Relaxed structures from a DFT study of C on O's site in Nb2O5 (C2/c)

They can include metastable forms and reference structures, such as a clean host or a free molecule. Learned potentials proposed many of the starting structures, and made any amorphous part.

A periodic cell (CNb20O49, charge +2, atomic moments summing to 1.6 μB), relaxed in r2SCAN:
70
Lattice="6.3972 -7.3394 0.0298 -7.8231 -2.4465 5.3619 -4.9713 -7.3394 -5.4214" pbc="T T T"
Nb -0.736 -13.5 -4.089
Nb -3.623 -11.085 -4.111
O -5.346 -6.923 -4.126
Nb -3.598 -6.184 -4.043
O -1.69 -10.112 -3.469
O -1.744 -15.049 -3.404
O -4.227 -9.553 -2.901
O 2.088 -12.044 -2.775
O -0.692 -12.514 -2.556
O -7.083 -10.043 -2.549
O -0.695 -7.619 -2.509
O 3.166 -9.453 -2.06
O -3.177 -11.869 -2.045
O -3.209 -7.024 -2.043
Nb -1.424 -10.781 -1.691
Nb -4.224 -13.395 -1.358
Nb 2.203 -10.899 -1.351
O 0.363 -10.217 -1.398
Nb -7.806 -8.459 -1.449
Nb -4.266 -8.528 -1.379
O -6.022 -7.748 -1.424
O -6.006 -12.665 -1.348
Nb -1.431 -6.124 -1.309
Nb 2.114 -6.128 -1.335
O 0.328 -5.365 -1.32
O -2.373 -14.246 -0.683
O -8.826 -11.844 -0.717
O -2.421 -9.495 -0.678
O 3.933 -7.002 -0.692
O -2.643 -4.667 -0.633
O -4.987 -10.041 -0.234
O 1.416 -7.647 -0.166
O 1.401 -2.713 -0.177
O -4.909 -14.885 -0.126
C -5.976 -5.049 0.034
O -7.809 -14.402 0.146
O -0.757 -12.051 0.051
O -7.774 -9.425 0.143
O -1.486 -2.244 0.106
O -1.373 -7.111 0.207
O -3.77 -12.494 0.624
O -3.901 -7.685 0.606
O -10.322 -10.122 0.66
O 2.443 -5.258 0.693
O -4.017 -2.874 0.672
Nb -8.451 -10.909 1.231
O -6.725 -11.78 1.282
Nb -4.945 -11.037 1.286
O -0.406 -4.481 1.298
O -0.369 -9.369 1.377
Nb -2.146 -8.6 1.369
Nb 1.39 -8.623 1.383
O -6.776 -6.948 1.432
Nb -8.563 -6.276 1.357
Nb -2.179 -3.702 1.352
Nb -4.944 -6.24 1.481
O -3.182 -10.131 2.016
O -9.578 -7.699 2.049
O -3.177 -5.257 2.019
O -5.695 -9.537 2.475
O 0.717 -7.075 2.551
O -5.677 -4.621 2.555
O -8.497 -5.1 2.768
O -2.139 -7.595 2.886
O -4.684 -6.996 3.403
O -4.63 -2.062 3.379
Nb -2.794 -10.948 4.013
O -1.057 -10.196 4.092
Nb -2.818 -6.048 4.06
Nb -5.66 -3.607 4.051

A periodic cell (CNb20O49, charge +4), relaxed in r2SCAN:
70
Lattice="6.3972 -7.3394 0.0298 -7.8231 -2.4465 5.3619 -4.9713 -7.3394 -5.4214" pbc="T T T"
Nb -3.438 -11.044 -4.151
Nb -0.683 -13.532 -4.067
O -5.304 -6.925 -4.114
Nb -3.578 -6.065 -4.066
O -1.705 -10.154 -3.472
O -1.751 -15.1 -3.426
O -4.256 -9.506 -3.068
O 2.072 -11.959 -2.869
O -7.158 -10.095 -2.606
O -0.715 -12.546 -2.54
O -0.687 -7.629 -2.518
O -3.216 -11.855 -2.064
O 3.169 -9.38 -2.103
O -3.218 -6.985 -2.087
Nb -4.218 -8.567 -1.516
Nb -1.391 -10.982 -1.386
Nb 2.257 -10.849 -1.44
Nb -7.762 -8.517 -1.416
O -6 -7.801 -1.429
Nb -1.448 -6.127 -1.388
Nb -4.208 -13.303 -1.287
O -6.017 -12.665 -1.341
O 0.416 -10.345 -1.328
Nb 2.064 -6.235 -1.263
O 0.341 -5.392 -1.344
O -2.446 -14.33 -0.752
O -8.847 -11.883 -0.766
O -2.437 -9.429 -0.754
O 3.977 -7 -0.718
O -2.653 -4.629 -0.641
O -4.967 -10.085 -0.346
O 1.445 -2.795 -0.318
O -4.97 -14.949 -0.248
O 1.486 -7.807 -0.222
O -7.812 -9.539 0.116
O -1.711 -2.267 0.116
O -7.816 -14.43 0.161
O -1.41 -11.94 0.161
O -1.412 -7.079 0.164
O -3.944 -7.735 0.545
O -3.916 -12.568 0.638
O -10.34 -10.126 0.637
O 2.453 -5.327 0.668
O -4.436 -3.229 0.773
O -6.689 -6.795 1.194
C -5.032 -4.317 1.216
Nb -8.425 -11.061 1.305
Nb -4.942 -10.931 1.251
Nb -2.104 -8.644 1.298
Nb -8.533 -6.141 1.294
O -0.287 -4.478 1.349
Nb -2.02 -3.832 1.349
O -6.683 -11.795 1.351
O -0.363 -9.354 1.395
Nb 1.311 -8.388 1.56
Nb -4.881 -6.489 1.563
O -3.152 -10.174 1.982
O -9.566 -7.669 1.955
O -3.141 -5.339 2.021
O -5.661 -4.342 2.318
O -5.663 -9.431 2.41
O 0.61 -6.933 2.46
O -2.213 -7.635 2.834
O -8.517 -5.177 2.837
O -4.738 -6.977 3.429
O -4.697 -2.049 3.35
Nb -2.83 -10.973 4.025
O -1.032 -10.3 4.078
Nb -2.793 -6.104 4.056
Nb -5.622 -3.503 4.276

A periodic cell (CNb20O49, charge -1, atomic moments summing to 0.7 μB), relaxed in r2SCAN:
70
Lattice="6.3972 -7.3394 0.0298 -7.8231 -2.4465 5.3619 -4.9713 -7.3394 -5.4214" pbc="T T T"
Nb -0.708 -13.513 -4.053
Nb -3.567 -11.059 -4.068
O -5.325 -6.907 -4.075
Nb -3.543 -6.158 -4.084
O -1.744 -15.036 -3.391
O -1.748 -10.151 -3.406
O 2.13 -11.946 -2.961
O -4.258 -9.521 -2.894
O -7.13 -10.07 -2.58
O -0.712 -12.505 -2.525
O -0.707 -7.596 -2.535
O -3.235 -11.871 -2.026
O 3.219 -9.366 -2.015
O -3.231 -6.978 -2.037
Nb -4.25 -13.421 -1.374
O -6.026 -12.688 -1.353
Nb -1.436 -10.979 -1.359
Nb 2.058 -10.942 -1.424
O 0.307 -10.147 -1.406
Nb -7.829 -8.539 -1.39
Nb -4.25 -8.512 -1.368
O -6.05 -7.82 -1.404
Nb -1.433 -6.052 -1.364
Nb 2.142 -6.079 -1.325
O 0.358 -5.338 -1.345
O -2.455 -14.325 -0.712
O -8.834 -11.873 -0.723
O -2.446 -9.434 -0.719
O -2.462 -4.524 -0.737
O 3.955 -6.982 -0.649
O -4.965 -14.985 -0.246
O -4.968 -10.055 -0.21
O 1.418 -7.617 -0.185
C -4.967 -5.141 -0.237
O 1.427 -2.734 -0.179
O -7.821 -9.526 0.139
O -7.802 -14.401 0.185
O -1.415 -11.957 0.181
O -1.414 -7.055 0.165
O -1.394 -2.175 0.189
O -10.337 -10.16 0.643
O -3.934 -2.768 0.644
O -3.952 -12.591 0.66
O -3.908 -7.724 0.653
O 2.441 -5.262 0.73
O -6.737 -11.764 1.332
Nb -8.54 -11.067 1.321
Nb -4.947 -11.042 1.329
O -0.347 -9.345 1.326
Nb -2.129 -8.595 1.343
O -6.811 -6.93 1.306
Nb -8.535 -6.168 1.311
O -0.382 -4.434 1.336
Nb -2.196 -3.749 1.323
Nb 1.428 -8.607 1.351
Nb -4.983 -6.218 1.353
O -3.14 -10.133 1.967
O -9.576 -7.71 1.955
O -3.133 -5.279 2.045
O -5.666 -9.482 2.481
O 0.703 -7.057 2.506
O -5.69 -4.649 2.505
O -8.509 -5.167 2.842
O -2.12 -7.619 2.885
O -4.662 -2.092 3.355
O -4.633 -6.999 3.474
O -1.059 -10.242 4.027
Nb -5.691 -3.633 4.016
Nb -2.863 -10.996 4.051
Nb -2.843 -6.077 4.065

A periodic cell (CNb20O49, charge +1, atomic moments summing to 0.8 μB), relaxed in r2SCAN:
70
Lattice="6.3972 -7.3394 0.0298 -7.8231 -2.4465 5.3619 -4.9713 -7.3394 -5.4214" pbc="T T T"
Nb -0.736 -13.52 -4.095
Nb -3.599 -11.079 -4.096
O -5.339 -6.929 -4.129
Nb -3.587 -6.194 -4.038
O -1.748 -15.056 -3.4
O -1.696 -10.134 -3.441
O -4.231 -9.555 -2.887
O 2.077 -12.065 -2.782
O -0.706 -12.525 -2.579
O -7.077 -10.043 -2.539
O -0.696 -7.613 -2.514
O -3.198 -11.88 -2.043
O 3.149 -9.448 -2.032
O -3.212 -7.029 -2.041
Nb -1.433 -10.838 -1.6
Nb -4.245 -13.397 -1.352
O -6.024 -12.674 -1.352
O 0.345 -10.183 -1.448
Nb -7.826 -8.484 -1.416
Nb -4.282 -8.531 -1.361
O -6.035 -7.761 -1.422
Nb 2.118 -6.095 -1.354
Nb 2.137 -10.963 -1.327
Nb -1.434 -6.115 -1.319
O 0.321 -5.352 -1.321
O -2.378 -14.246 -0.682
O -8.836 -11.849 -0.713
O -2.435 -9.499 -0.667
O 3.926 -7 -0.7
O -2.637 -4.672 -0.626
O -4.99 -10.046 -0.207
O 1.411 -7.626 -0.166
O 1.407 -2.712 -0.17
O -4.911 -14.893 -0.124
O -0.661 -12.012 -0.004
C -5.829 -4.973 0.02
O -7.81 -14.409 0.143
O -1.46 -2.242 0.114
O -7.797 -9.456 0.152
O -1.373 -7.107 0.197
O -3.768 -12.489 0.617
O -3.898 -7.688 0.592
O -10.326 -10.135 0.665
O 2.444 -5.259 0.692
O -3.98 -2.836 0.685
O -6.727 -11.791 1.277
Nb -4.946 -11.056 1.316
Nb -8.474 -10.974 1.266
Nb -8.524 -6.276 1.339
O -0.389 -4.473 1.311
O -0.366 -9.358 1.376
Nb -2.145 -8.598 1.362
Nb 1.401 -8.609 1.37
O -6.764 -6.937 1.401
Nb -4.911 -6.171 1.408
Nb -2.16 -3.688 1.355
O -3.183 -10.124 2.007
O -9.569 -7.697 2.037
O -3.163 -5.237 2.021
O -5.704 -9.527 2.474
O -5.675 -4.604 2.549
O 0.714 -7.078 2.557
O -8.493 -5.095 2.753
O -2.149 -7.589 2.877
O -4.696 -6.977 3.403
O -4.638 -2.06 3.392
Nb -2.839 -10.975 3.998
Nb -5.688 -3.603 4.048
O -1.083 -10.211 4.073
Nb -2.847 -6.054 4.059

A periodic cell (CNb20O49, charge +3, atomic moments summing to 0.7 μB), relaxed in r2SCAN:
70
Lattice="6.3972 -7.3394 0.0298 -7.8231 -2.4465 5.3619 -4.9713 -7.3394 -5.4214" pbc="T T T"
Nb -0.731 -13.478 -4.077
Nb -3.649 -11.096 -4.133
O -5.351 -6.918 -4.132
Nb -3.601 -6.19 -4.059
O -1.698 -10.095 -3.505
O -1.746 -15.047 -3.409
O -4.235 -9.555 -2.927
O 2.083 -12.05 -2.778
O -7.098 -10.053 -2.559
O -0.705 -12.515 -2.52
O -0.702 -7.611 -2.518
O -3.182 -11.853 -2.064
O 3.173 -9.445 -2.063
O -3.208 -7.026 -2.049
Nb -1.431 -10.746 -1.75
Nb -7.784 -8.448 -1.466
Nb -4.196 -13.393 -1.367
Nb 2.191 -10.899 -1.367
O 0.35 -10.196 -1.441
Nb -4.258 -8.543 -1.404
O -6.007 -7.739 -1.436
O -5.982 -12.647 -1.333
Nb 2.071 -6.216 -1.268
Nb -1.447 -6.122 -1.306
O 0.325 -5.373 -1.325
O -2.352 -14.227 -0.7
O -8.818 -11.843 -0.737
O -2.416 -9.486 -0.674
O 3.931 -7.005 -0.672
O -2.643 -4.658 -0.644
O -4.977 -10.038 -0.239
O 1.381 -7.696 -0.168
O 1.406 -2.73 -0.207
O -4.898 -14.878 -0.13
O -0.678 -12.012 0.102
O -7.765 -9.4 0.138
C -5.904 -4.893 0.096
O -1.492 -2.251 0.113
O -7.804 -14.391 0.165
O -1.398 -7.116 0.211
O -3.747 -12.49 0.623
O -10.323 -10.122 0.635
O -3.949 -7.679 0.62
O 2.432 -5.273 0.704
O -4.028 -2.88 0.677
Nb -8.443 -10.876 1.211
O -6.72 -11.761 1.276
Nb -4.943 -11.024 1.289
O -6.742 -6.949 1.349
O -0.425 -4.494 1.284
Nb -2.205 -3.724 1.348
O -0.364 -9.386 1.412
Nb -2.123 -8.615 1.371
Nb 1.399 -8.647 1.426
Nb -8.591 -6.264 1.354
Nb -4.951 -6.389 1.642
O -3.173 -10.131 2.015
O -9.578 -7.693 2.045
O -3.208 -5.283 2.018
O -5.681 -9.514 2.475
O 0.712 -7.072 2.543
O -5.673 -4.62 2.506
O -8.486 -5.121 2.77
O -2.175 -7.59 2.885
O -4.633 -2.066 3.381
O -4.725 -6.995 3.468
Nb -2.803 -10.953 4.03
Nb -5.661 -3.631 4.036
O -1.053 -10.217 4.087
Nb -2.77 -6.033 4.079

A periodic cell (CNb20O49, charge +6), relaxed in r2SCAN:
70
Lattice="6.3972 -7.3394 0.0298 -7.8231 -2.4465 5.3619 -4.9713 -7.3394 -5.4214" pbc="T T T"
Nb -3.707 -11.101 -4.288
Nb -0.738 -13.474 -4.037
O -5.348 -6.915 -4.04
Nb -3.694 -6.022 -3.831
O -1.646 -10.121 -3.492
O -1.743 -15.046 -3.342
O -4.148 -9.573 -3.001
O 1.999 -11.916 -2.729
O -0.742 -12.518 -2.475
O -7.04 -10.055 -2.477
O -0.65 -7.665 -2.449
O -3.328 -11.89 -2.085
O 3.234 -9.384 -2.002
O -3.227 -6.996 -2.005
Nb -1.776 -10.886 -1.786
Nb -4.259 -8.575 -1.46
Nb -7.765 -8.443 -1.393
O -5.995 -7.755 -1.375
Nb -4.312 -13.523 -1.265
O -6.04 -12.675 -1.312
Nb -1.337 -6.174 -1.34
Nb 2.123 -6.248 -1.273
O 0.387 -5.361 -1.287
Nb 2.419 -10.86 -1.239
O 0.277 -10.659 -0.942
O -2.405 -14.287 -0.67
O -8.831 -11.827 -0.653
O -2.414 -9.456 -0.676
O -2.536 -4.604 -0.658
O 3.96 -6.991 -0.648
O 1.416 -2.75 -0.389
O -4.958 -10.094 -0.305
O 1.385 -7.729 -0.201
O -4.961 -14.95 -0.092
C 0.074 -11.686 -0.126
O -7.819 -14.397 0.194
O -1.128 -11.927 0.158
O -7.783 -9.453 0.195
O -1.405 -7.112 0.223
O -5.267 -4.942 0.208
O -1.422 -2.205 0.194
O -3.775 -12.52 0.636
O -3.945 -7.78 0.597
O 2.42 -5.268 0.716
O -3.921 -2.784 0.701
O -10.361 -10.074 0.779
Nb -8.276 -10.978 1.288
Nb -4.828 -10.961 1.282
O -0.456 -4.509 1.262
Nb -2.013 -8.64 1.365
O -6.698 -6.814 1.374
Nb -8.564 -6.215 1.382
Nb -2.202 -3.692 1.437
O -6.61 -11.802 1.458
O -0.293 -9.429 1.461
Nb 1.435 -8.572 1.451
Nb -4.854 -6.515 1.571
O -3.121 -10.14 2.011
O -9.565 -7.675 2.083
O -3.393 -5.178 2.082
O -5.64 -9.443 2.424
O 0.676 -7.091 2.566
O -2.211 -7.556 2.842
O -8.487 -5.12 2.833
O -4.737 -6.959 3.444
O -4.618 -2.145 3.381
O -0.965 -10.222 4.035
Nb -2.746 -10.951 4.095
Nb -2.829 -6.067 4.091
Nb -5.596 -3.389 4.484

A periodic cell (CNb20O49, charge -2), relaxed in r2SCAN:
70
Lattice="6.3972 -7.3394 0.0298 -7.8231 -2.4465 5.3619 -4.9713 -7.3394 -5.4214" pbc="T T T"
O -5.363 -6.878 -4.164
Nb -0.748 -13.488 -4.073
Nb -3.569 -11.023 -4.035
Nb -3.561 -6.243 -3.971
O -1.743 -15.04 -3.4
O -1.724 -10.151 -3.414
O 2.113 -11.915 -2.892
O -4.274 -9.561 -2.916
O -7.11 -10.063 -2.576
O -0.688 -12.511 -2.536
O -0.665 -7.635 -2.524
O -3.214 -11.903 -2.022
O 3.183 -9.421 -1.959
C -3.248 -6.933 -2.043
O -6.045 -12.667 -1.403
Nb -1.46 -10.993 -1.359
Nb 2.126 -10.948 -1.353
O 0.339 -10.241 -1.351
Nb -7.814 -8.516 -1.39
Nb -4.232 -8.488 -1.379
O -6.056 -7.801 -1.383
Nb -1.525 -6.124 -1.36
O 0.37 -5.311 -1.448
Nb -4.286 -13.478 -1.318
Nb 2.081 -6.031 -1.34
O -8.833 -11.87 -0.752
O -2.395 -14.302 -0.718
O -2.46 -9.455 -0.68
O 3.96 -6.976 -0.678
O -2.457 -4.496 -0.695
O -4.902 -14.908 -0.174
O -5.022 -10.098 -0.193
O 1.414 -7.607 -0.181
O -4.957 -5.165 -0.211
O 1.437 -2.738 -0.183
O -7.82 -14.377 0.147
O -7.818 -9.52 0.143
O -1.377 -11.949 0.179
O -1.399 -7.056 0.232
O -1.408 -2.153 0.193
O -10.335 -10.174 0.624
O -3.902 -12.56 0.677
O -3.965 -7.727 0.703
O 2.445 -5.259 0.686
O -3.952 -2.794 0.682
O -6.739 -11.809 1.333
Nb -8.512 -11.062 1.307
Nb -4.96 -11.028 1.34
O -0.352 -9.354 1.35
Nb -2.131 -8.596 1.333
O -6.739 -6.882 1.294
Nb -8.54 -6.152 1.328
Nb -4.968 -6.162 1.321
O -0.363 -4.468 1.306
Nb -2.141 -3.724 1.314
Nb 1.42 -8.594 1.355
O -9.526 -7.667 1.923
O -3.147 -10.143 2.004
O -3.158 -5.259 1.986
O -5.678 -9.518 2.504
O 0.711 -7.077 2.52
O -5.68 -4.628 2.494
O -2.124 -7.628 2.884
O -8.509 -5.148 2.852
O -4.651 -6.971 3.359
O -4.663 -2.093 3.36
O -1.055 -10.232 4.046
Nb -2.852 -6.074 4.024
Nb -5.675 -3.625 4.027
Nb -2.853 -10.95 4.051

A periodic cell (CNb20O49), relaxed in r2SCAN:
70
Lattice="6.3972 -7.3394 0.0298 -7.8231 -2.4465 5.3619 -4.9713 -7.3394 -5.4214" pbc="T T T"
Nb -3.576 -11.05 -4.096
O -5.323 -6.893 -4.051
Nb -0.725 -13.505 -4.048
Nb -3.553 -6.155 -4.049
O -1.742 -10.195 -3.454
O -1.732 -15.035 -3.378
O -4.303 -9.613 -2.902
O 2.14 -12.052 -2.772
O -0.688 -12.511 -2.523
O -7.085 -10.043 -2.486
O -1.371 -7.697 -2.537
C -2.706 -7.336 -2.237
O -3.221 -11.887 -2.035
O 3.168 -9.436 -1.981
O 0.387 -5.435 -1.495
Nb -4.259 -13.42 -1.355
O -6.043 -12.666 -1.363
Nb -1.462 -10.993 -1.363
O 0.327 -10.207 -1.371
Nb -4.225 -8.519 -1.415
O -6.016 -7.742 -1.37
Nb 2.087 -10.92 -1.314
Nb -7.784 -8.486 -1.338
Nb 2.157 -6.071 -1.342
Nb -1.472 -5.954 -1.224
O -2.416 -14.28 -0.707
O -8.837 -11.866 -0.7
O -2.448 -9.46 -0.659
O 3.967 -6.98 -0.668
O -2.487 -4.455 -0.637
O -4.91 -14.944 -0.225
O -4.946 -10.094 -0.246
O 1.437 -7.629 -0.187
O -4.98 -5.141 -0.19
O 1.42 -2.729 -0.212
O -7.801 -14.393 0.155
O -1.411 -11.931 0.187
O -7.822 -9.454 0.222
O -1.427 -2.135 0.223
O -1.361 -7.032 0.259
O -10.369 -10.144 0.535
O -3.921 -7.676 0.642
O -3.945 -12.579 0.683
O 2.451 -5.269 0.692
O -3.956 -2.799 0.689
Nb -8.586 -11.131 1.163
Nb -4.939 -11.012 1.308
Nb -2.127 -8.61 1.311
O -6.742 -6.885 1.299
Nb -8.53 -6.154 1.327
Nb -4.974 -6.152 1.33
O -0.393 -4.463 1.263
O -6.797 -11.68 1.43
O -0.347 -9.34 1.36
Nb 1.426 -8.578 1.371
Nb -2.153 -3.676 1.394
O -3.167 -10.142 1.99
O -9.564 -7.627 1.967
O -3.158 -5.233 2.018
O -5.641 -9.505 2.479
O 0.707 -7.053 2.517
O -5.674 -4.627 2.495
O -2.129 -7.63 2.882
O -8.506 -5.153 2.862
O -4.649 -6.966 3.366
O -4.635 -2.08 3.369
Nb -2.869 -10.987 4.05
O -1.095 -10.207 4.014
Nb -2.824 -6.129 4.009
Nb -5.724 -3.573 4

A periodic cell (CNb20O49, charge +2), relaxed in r2SCAN:
70
Lattice="6.3972 -7.3394 0.0298 -7.8231 -2.4465 5.3619 -4.9713 -7.3394 -5.4214" pbc="T T T"
Nb -3.545 -11.103 -4.134
Nb -3.479 -6.107 -4.108
Nb -0.665 -13.547 -4.013
O -5.246 -6.866 -3.964
O -1.749 -10.263 -3.464
O -1.726 -15.038 -3.352
O -4.223 -9.505 -2.942
O 2.35 -12.069 -2.678
O -0.666 -12.535 -2.49
O -1.256 -7.87 -2.49
O -7.098 -10.05 -2.392
O -3.242 -11.873 -2.042
O 3.139 -9.41 -1.982
C -2.331 -7.347 -1.771
Nb -1.382 -5.365 -1.596
Nb -1.443 -10.948 -1.464
Nb -4.274 -13.373 -1.377
O -6.058 -12.655 -1.358
O 0.319 -10.18 -1.408
Nb -4.278 -8.604 -1.38
Nb -7.812 -8.486 -1.33
O -6.028 -7.762 -1.347
Nb 2.236 -6.127 -1.319
O 0.473 -5.365 -1.308
Nb 2.066 -10.911 -1.249
O -2.464 -14.265 -0.689
O -8.871 -11.898 -0.691
O -2.497 -9.543 -0.666
O 4.003 -7.023 -0.66
O -1.769 -6.997 -0.507
O -2.484 -4.298 -0.533
O -5.027 -14.938 -0.23
O -4.965 -10.086 -0.214
O 1.462 -7.629 -0.187
O -4.972 -5.145 -0.182
O 1.403 -2.753 -0.217
O -7.789 -14.452 0.136
O -1.367 -11.865 0.196
O -7.852 -9.479 0.225
O -1.414 -2.088 0.323
O -10.399 -10.156 0.594
O -3.946 -7.706 0.645
O -3.959 -12.578 0.688
O 2.494 -5.291 0.706
O -3.989 -2.786 0.724
Nb -8.597 -11.106 1.193
O -0.405 -9.201 1.226
Nb -8.453 -6 1.186
Nb -5.014 -11.065 1.342
Nb -2.244 -8.672 1.303
O -6.749 -6.883 1.283
Nb -4.964 -6.16 1.345
O -0.398 -4.443 1.345
O -6.803 -11.761 1.376
Nb 1.397 -8.561 1.381
Nb -2.15 -3.665 1.475
O -9.445 -7.707 1.783
O -3.122 -10.2 2.018
O -3.184 -5.216 2.024
O -5.655 -9.507 2.468
O 0.687 -7.037 2.524
O -5.716 -4.633 2.474
O -2.116 -7.556 2.758
O -8.648 -5.494 2.995
O -4.627 -6.994 3.351
O -4.677 -2.074 3.388
O -1.113 -10.304 3.954
Nb -2.838 -6.129 4.03
Nb -5.716 -3.612 3.994
Nb -2.876 -11.078 4.089

A periodic cell (CNb20O49, charge +4), relaxed in r2SCAN:
70
Lattice="6.3972 -7.3394 0.0298 -7.8231 -2.4465 5.3619 -4.9713 -7.3394 -5.4214" pbc="T T T"
Nb -3.456 -10.996 -4.118
O -5.284 -6.856 -4.123
Nb -0.677 -13.501 -4.022
O -1.753 -15.044 -3.419
O -1.689 -10.147 -3.431
O -4.134 -9.326 -2.967
O -0.707 -12.529 -2.484
O -7.127 -10.059 -2.537
O -1.044 -7.544 -2.548
O -4.207 -5.293 -2.408
O 3.168 -9.437 -2.06
O -3.205 -11.796 -2.03
Nb -4.226 -13.294 -1.392
Nb -1.408 -10.95 -1.364
O 0.47 -10.398 -1.412
Nb -7.865 -8.523 -1.404
O -6.102 -7.825 -1.424
C -4.354 -6.158 -1.407
Nb -1.242 -5.959 -1.36
O -6.015 -12.595 -1.337
Nb -4.327 -8.602 -1.318
O 0.469 -5.297 -1.268
Nb 2.221 -6.246 -1.242
Nb 2.279 -10.757 -1.093
O -2.519 -14.302 -0.717
O -8.837 -11.865 -0.739
O -2.448 -9.38 -0.744
O 3.995 -6.991 -0.679
O -2.39 -4.495 -0.681
O -4.799 -5.545 -0.383
O -5.073 -14.892 -0.314
O -5.062 -10.081 -0.283
O 1.436 -2.752 -0.277
O 1.414 -7.726 -0.237
O -1.483 -7.023 0.117
O -7.796 -14.381 0.183
O -1.45 -11.931 0.172
O -7.856 -9.476 0.166
O -1.451 -2.184 0.158
O -10.364 -10.141 0.52
O -3.975 -12.573 0.651
O -3.992 -7.774 0.714
O 2.486 -5.249 0.713
O -4 -2.857 0.682
Nb -11.312 -8.61 1.079
Nb -8.534 -11.024 1.277
Nb -4.959 -11.003 1.315
O -0.357 -9.336 1.307
Nb -2.128 -8.579 1.318
O -6.751 -6.867 1.275
Nb -8.557 -6.137 1.267
O -6.761 -11.705 1.41
O -0.274 -4.395 1.438
Nb -2.057 -3.751 1.394
Nb 1.354 -8.492 1.472
Nb -4.96 -6.346 1.611
O -3.168 -10.141 1.976
O -9.668 -7.664 1.974
O -3.16 -5.269 1.983
O -5.675 -4.584 2.308
O -5.678 -9.463 2.469
O 0.659 -6.975 2.462
O -8.535 -5.184 2.823
O -2.133 -7.586 2.859
O -4.681 -2.088 3.31
O -4.658 -6.993 3.411
Nb -5.634 -3.708 3.923
Nb -2.739 -10.975 4.028
O -1.003 -10.24 4.024
Nb -2.765 -6.076 4.071

A periodic cell (CNb20O49, charge -1, atomic moments summing to 0.6 μB), relaxed in r2SCAN:
70
Lattice="6.3972 -7.3394 0.0298 -7.8231 -2.4465 5.3619 -4.9713 -7.3394 -5.4214" pbc="T T T"
O -5.36 -6.897 -4.159
Nb -0.74 -13.499 -4.061
Nb -3.551 -11.048 -4.069
Nb -3.57 -6.217 -4.049
O -1.745 -15.045 -3.399
O -1.732 -10.154 -3.428
O -4.26 -9.545 -2.93
O 2.125 -11.996 -2.846
O -0.696 -12.51 -2.533
O -7.1 -10.057 -2.548
O -0.763 -7.621 -2.505
O -3.223 -11.878 -2.03
O 3.179 -9.441 -1.971
C -3.193 -6.952 -2.037
O 0.409 -5.311 -1.457
Nb -4.278 -13.434 -1.353
O -6.047 -12.657 -1.401
Nb -1.453 -10.978 -1.358
O 0.346 -10.232 -1.363
Nb -7.837 -8.51 -1.375
Nb -4.284 -8.536 -1.388
O -6.066 -7.78 -1.383
Nb 2.133 -6.059 -1.351
Nb 2.119 -10.958 -1.344
Nb -1.436 -6.061 -1.294
O -2.418 -14.295 -0.721
O -8.839 -11.867 -0.733
O -2.465 -9.443 -0.692
O 3.959 -6.984 -0.68
O -2.457 -4.519 -0.69
O -4.927 -14.882 -0.181
O -5.019 -10.091 -0.183
O 1.417 -7.613 -0.184
O -4.959 -5.169 -0.21
O 1.431 -2.738 -0.194
O -7.821 -14.387 0.148
O -1.389 -11.941 0.174
O -7.83 -9.509 0.158
O -1.419 -2.166 0.19
O -1.37 -7.044 0.253
O -10.349 -10.16 0.631
O -3.908 -12.564 0.668
O -3.95 -7.717 0.68
O 2.449 -5.266 0.689
O -3.95 -2.806 0.677
Nb -8.525 -11.057 1.32
Nb -4.956 -11.053 1.342
O -0.355 -9.349 1.348
Nb -2.14 -8.599 1.333
Nb 1.418 -8.599 1.35
O -6.734 -6.885 1.286
Nb -8.534 -6.159 1.326
Nb -4.965 -6.171 1.317
O -0.361 -4.455 1.311
Nb -2.145 -3.708 1.348
O -6.752 -11.796 1.354
O -9.527 -7.658 1.913
O -3.159 -10.144 2.007
O -3.16 -5.249 1.993
O -5.684 -9.53 2.498
O 0.713 -7.071 2.519
O -5.683 -4.626 2.484
O -2.13 -7.622 2.879
O -8.509 -5.151 2.853
O -4.643 -6.974 3.354
O -4.659 -2.09 3.364
Nb -2.842 -10.966 4.045
O -1.053 -10.234 4.049
Nb -2.851 -6.075 4.033
Nb -5.673 -3.634 4.013

A periodic cell (CNb20O49, charge +1, atomic moments summing to 0.7 μB), relaxed in r2SCAN:
70
Lattice="6.3972 -7.3394 0.0298 -7.8231 -2.4465 5.3619 -4.9713 -7.3394 -5.4214" pbc="T T T"
Nb -3.567 -11.073 -4.124
Nb -3.514 -6.1 -4.094
Nb -0.689 -13.521 -4.041
O -5.287 -6.875 -4.01
O -1.73 -15.027 -3.372
O -1.754 -10.178 -3.439
O -4.328 -9.582 -2.938
O 2.167 -12.032 -2.77
O -0.694 -12.503 -2.526
O -7.099 -10.047 -2.466
O -1.351 -7.749 -2.473
O -3.237 -11.866 -2.053
C -2.616 -7.434 -2.148
O 3.167 -9.426 -1.984
O 0.419 -5.385 -1.487
Nb -4.249 -13.376 -1.372
O -6.043 -12.658 -1.367
Nb -1.44 -10.991 -1.372
O 0.325 -10.191 -1.362
Nb -4.288 -8.603 -1.404
O -6.038 -7.759 -1.368
Nb 2.087 -10.922 -1.309
Nb -7.819 -8.497 -1.33
Nb 2.178 -6.073 -1.344
Nb -1.433 -5.879 -1.231
O -2.467 -14.299 -0.69
O -8.834 -11.874 -0.708
O -2.459 -9.478 -0.661
O 3.977 -6.976 -0.659
O -2.477 -4.419 -0.633
O -5.002 -14.939 -0.238
O -4.941 -10.13 -0.248
O 1.434 -7.611 -0.183
O -4.979 -5.131 -0.19
O 1.431 -2.72 -0.217
O -7.807 -14.404 0.147
O -1.431 -11.951 0.179
O -7.828 -9.45 0.244
O -1.4 -7.01 0.211
O -1.419 -2.119 0.236
O -10.367 -10.119 0.566
O -3.928 -7.675 0.615
O -3.961 -12.604 0.698
O 2.461 -5.263 0.693
O -3.952 -2.784 0.694
Nb -8.581 -11.156 1.12
Nb -4.941 -11.036 1.339
O -0.35 -9.321 1.342
Nb -2.13 -8.616 1.29
O -6.744 -6.881 1.29
Nb -4.962 -6.159 1.319
Nb -8.52 -6.147 1.322
O -0.391 -4.455 1.259
O -6.804 -11.696 1.435
Nb 1.432 -8.565 1.37
Nb -2.158 -3.666 1.406
O -3.169 -10.137 1.984
O -9.557 -7.675 1.995
O -3.159 -5.229 2.008
O -5.652 -9.509 2.478
O 0.702 -7.047 2.53
O -5.68 -4.618 2.482
O -2.118 -7.628 2.86
O -8.518 -5.173 2.864
O -4.643 -6.968 3.348
O -4.643 -2.077 3.382
O -1.096 -10.207 4.001
Nb -2.811 -6.155 3.992
Nb -5.733 -3.587 3.986
Nb -2.869 -10.987 4.057
